Relaxed structures: Na2MnSnSe4

In Na2MnSnSe4, every Mn atom was replaced by Fe, Co or Cd. Each began in the structure of Na2MnSnSe4, and the atoms and the lattice relaxed within its symmetry.

Na2CdSnSe4 (I-4), held on the lattice of Na2MnSnSe4, relaxed in PBEsol (VASP):
{"group": "I-4", "cell": {"a": 6.831, "c": 9.643}, "sites": [["Cd", "2b", 0, 0, 0.5], ["Na", "2a", 0, 0, 0], ["Na", "2c", 0, 0.5, 0.25], ["Se", "8g", 0.2166, 0.263, 0.6206], ["Sn", "2d", 0, 0.5, 0.75]]}
